Ba3La2Y2O9 (R3)

Ba3La2Y2O9 was built from Ba3Y4O9 (R3) by replacing 50% of the Y by La in an ordered pattern.

Structure relaxed by HSE06 in the program VASP. Relaxed separately: r2SCAN (VASP) and the machine-learned potential SevenNet-l3i5.

Computing times, on virtual CPUs of a shared Intel Xeon server
Method | k-points | One run
HSE06 (VASP) | 2×2×2 | 5.7 min on 16 CPUs
r2SCAN (VASP) | 5×5×5 | 3.7 min on 12 CPUs
SCAN (VASP) | 5×5×5 | 18 min on 2 CPUs
mBEEF (VASP) | 5×5×5 | 13 min on 2 CPUs
DSH (VASP) | 3×3×3 | 28 min on 16 CPUs
HSE06+BSE (VASP) | 4×4×4 | 41 min on 16 CPUs
SevenNet-l3i5 | n/a | under 1 s on 1 CPU
One run is the wall time to compute the 16-atom cell from scratch, at fixed geometry with those k-points, plus any analysis of its bands, orbitals and charges, which differs between methods. One run of DSH (VASP) leaves out the run for its permittivity. Semilocal runs correct the energies, forces and stresses of HSE06 (VASP) for a coarse k-mesh, and a single run's time leaves them out. The time of a method with +BSE in its name includes its semilocal bands and screening, but not the run whose gap it borrows.

The HSE06 k-mesh is coarse, which can put its gap about 0.1 eV off.

The crystal is trigonal (R3). Its primitive cell in fractional coordinates:
a, b, c = 6.193, 6.193, 9.504 Å; α, β, γ = 109.02°, 109.02°, 60°
O 0.5211 0.4383 0.9342
O 0.4383 0.9748 0.9342
O 0.9748 0.5211 0.9342
O 0.4149 0.8375 0.2416
O 0.8375 0.9892 0.2416
O 0.9892 0.4149 0.2416
O 0.2372 0.903 0.6061
O 0.903 0.4658 0.6061
O 0.4658 0.2372 0.6061
Y 0.6995 0.6995 0.0984
Y 0.2615 0.2615 0.7846
La 0.5747 0.5747 0.724
La 0.1351 0.1351 0.4054
Ba 0 0 0.0001
Ba 0.8301 0.8301 0.4903
Ba 0.3943 0.3943 0.1828

At 0 K, SevenNet-l3i5 finds no imaginary vibration in a supercell of 64 atoms. Its HSE06 energy of mixing from Ba3Y4O9 and Ba3La4O9 in the R3 structure is −6 meV/atom.

Property | HSE06 | r2SCAN | SevenNet-l3i5
Band gap (eV) | 4.62 | 3.61 | n/a
Formation energy (eV/atom) | −3.278 | −3.446 | −3.121
Volume per atom (Å³) | 18.28 | 18.42 | 18.87
Bulk modulus (GPa) | n/a | n/a | 91
Harmonic-mean electron mass (m_e) | n/a | 0.569 | n/a
Harmonic-mean hole mass (m_e) | n/a | 1.37 | n/a

In HSE06 the gap is direct; the valence edge is mainly O p. Excitons were added by the Bethe-Salpeter equation (HSE06+BSE, in VASP), on PBEsol bands moved rigidly to the gap of HSE06. The equation's k-mesh and limited bands can put its refractive index 5% off, or 10% near the absorption edge. HSE06's gap is often 1 to 3 eV too narrow in a wide-gap crystal, and about 1 eV in a thin film, which puts the excitons too low by as much, and an index up to 15% too high. In HSE06+BSE, the mean refractive index at 589 nm is 2.07.